Relaxed structures: La2Ti2O7

In La2Ti2O7, one La atom in 8 (7-fold site) was replaced by Y or Ce. All runs used one cell of 44 atoms, in which the atoms and the lattice relaxed.

Y substituting for La (7-fold site) in La2Ti2O7 (Cmc21), 1 in 8, relaxed in PBE:
44
Lattice="-3.882 0.0373 5.6355 -3.8807 -0.0332 -5.6345 -1.934 -12.9317 -0.0799" pbc="T T T"
Ti -5.923 -8.847 -4.39
Ti -3.798 -1.548 -4.349
O -3.846 -5.28 -3.353
O -5.947 -7.346 -3.232
O -6.151 -12.531 -2.934
O -3.877 -2.402 -2.585
O -5.389 -9.885 -2.498
La -3.872 -7.778 -2.022
Ti -3.891 -4.258 -1.876
La -7.772 -8.147 -1.631
O -5.819 -4.054 -1.639
Ti -5.835 -11.334 -1.503
La -5.807 -1.407 -1.54
O -1.935 -3.966 -1.435
La -1.936 -1.475 -1.387
O -7.753 -10.957 -1.255
O -3.872 -11.924 -1.243
O -7.775 -5.777 -0.685
O -3.872 -5.661 -0.635
O -5.661 -7.755 -0.299
O -2.107 -7.782 -0.268
O -7.461 -0.197 -0.111
O -4.185 -0.148 -0.081
O -7.528 -2.9 0.209
O -4.114 -2.816 0.152
O -5.678 -10.556 0.376
O -2.055 -10.588 0.387
La -5.819 -5.374 0.709
La -1.952 -5.468 0.763
Y -3.88 -11.686 1.14
O -7.744 -8.85 1.111
Ti -5.76 -8.767 1.211
O -1.936 -1.214 1.216
La -7.742 -11.496 1.295
Ti -3.957 -1.491 1.302
O -3.873 -9.242 1.733
O -5.823 -1.047 1.821
O -3.919 -4.996 2.171
O -5.682 -7.305 2.393
O -5.486 -12.477 2.682
O -3.875 -2.329 3.081
O -6.233 -9.838 3.165
Ti -3.882 -4.24 3.758
Ti -5.79 -11.296 4.131

Ce substituting for La (7-fold site) in La2Ti2O7 (Cmc21), 1 in 8, spin-polarized, relaxed in PBE:
44
Lattice="-3.9076 0.0074 5.6096 -3.9073 -0.0045 -5.6094 -1.9489 -12.9358 -0.0135" pbc="T T T"
Ti -5.92 -8.786 -4.352
Ti -3.839 -1.528 -4.299
O -3.86 -5.263 -3.291
O -5.968 -7.31 -3.17
O -6.057 -12.596 -2.897
O -5.447 -9.897 -2.47
O -3.899 -2.402 -2.538
La -3.896 -7.758 -1.959
Ti -3.904 -4.244 -1.812
La -7.822 -8.051 -1.617
O -5.859 -4.064 -1.62
Ti -5.86 -11.349 -1.447
O -7.809 -11.091 -1.353
O -1.949 -3.949 -1.375
La -5.848 -1.476 -1.449
La -1.954 -1.431 -1.39
O -3.901 -11.886 -1.203
O -7.833 -5.76 -0.624
O -3.893 -5.656 -0.575
O -5.718 -7.728 -0.273
O -2.099 -7.749 -0.244
O -7.557 -0.212 -0.113
O -4.169 -0.172 -0.091
O -7.549 -2.922 0.229
O -4.169 -2.85 0.181
O -2.012 -10.561 0.405
O -5.781 -10.539 0.398
La -5.86 -5.324 0.746
La -1.967 -5.425 0.826
O -7.803 -8.818 1.152
Ti -5.819 -8.741 1.232
Ce -3.907 -11.637 1.317
Ti -3.969 -1.503 1.325
O -1.952 -1.293 1.258
La -7.798 -11.532 1.375
O -3.898 -9.18 1.703
O -5.863 -1.105 1.767
O -3.96 -5.034 2.22
O -5.74 -7.305 2.432
O -5.663 -12.571 2.696
O -3.909 -2.36 3.102
O -6.26 -9.883 3.16
Ti -3.92 -4.247 3.796
Ti -5.849 -11.339 4.161
